LuZrPSe (R3m)

LuZrPSe was built from ScZrPSe (R3m) by replacing Sc by Lu.

The geometry is from r2SCAN (our DFT code, 500 eV cutoff) under symmetry constraints. Values from PBEsol (our DFT code) follow a separate relaxation.

Computing times, on virtual CPUs of a shared AMD EPYC server
Method | k-points | One run
r2SCAN (our DFT code) | 11×11×11 | 1.7 min on 1 CPU
PBEsol (our DFT code) | 11×11×11 | 62 s on 1 CPU
SCAN+rVV10 (VASP) | 11×11×11 | not given
LAK (VASP) | 11×11×11 | not given
HSE06 (our DFT code) | 9×9×9 | 1.8 min on 6 CPUs
HISS (our DFT code) | 9×9×9 | 2.7 min on 6 CPUs
One run is the wall time to compute the 4-atom cell from scratch, at fixed geometry with those k-points, plus any analysis of its bands, orbitals and charges, which differs between methods.

The formation energy's elemental references include orthorhombic P. The plasma energy is the unscreened one, from the bands' slopes on the Fermi surface, which was sampled on a fine grid of its own, and not on the k-mesh. It is not the plasmon's energy, which is shifted by transitions between bands. Among metals that have been measured, Drude fits to optical data mostly come within 10% of such values for simple and noble metals. They are up to about 40% lower for transition metals and their compounds, and lower still for strongly correlated ones. The mean over directions is a root mean square, and can be far from the value in any one direction: here the values in the basal plane and along c differ by a factor of up to 1.7. The resistivity is only the part that phonons cause in a perfect, ordered crystal, by the Boltzmann equation with harmonic phonons and no thermal expansion. In tests, half of 74 compounds measured 1.1 to 2 times r2SCAN's value, or 1.2 to 2.1 times PBEsol's, in part from their defects. A quarter measured more, carbides often several times as much, and a few about a third less than was computed. The mean over directions is the inverse of the mean conductivity, and is near a polycrystal's value.

data_LuZrPSe
_symmetry_space_group_name_H-M 'R3m'
_symmetry_Int_Tables_number 160
_cell_length_a 3.772
_cell_length_b 3.772
_cell_length_c 20.081
_cell_angle_alpha 90
_cell_angle_beta 90
_cell_angle_gamma 120
loop_
_atom_site_label
_atom_site_fract_x
_atom_site_fract_y
_atom_site_fract_z
P1 0 0 0.5912
Lu1 0 0 0.0006
Se1 0 0 0.7647
Zr1 0 0 0.1892

Property | Method and value
Formation energy (eV/atom) | r2SCAN gives −1.673, PBEsol gives −1.554
Volume per atom (Å³) | r2SCAN gives 20.62, PBEsol gives 19.90
Resistivity from phonons at 300 K (mean over directions), in μΩ cm | r2SCAN gives 58.3, PBEsol gives 45.4
Drude plasma energy (mean over directions), in eV | r2SCAN gives 2.18, PBEsol gives 2.28

It has no band gap in r2SCAN, and the states at the Fermi level are mainly Zr d and Lu d. It has none in HSE06 or HISS either.

At 0 K, r2SCAN finds no imaginary vibration in a supercell of 256 atoms.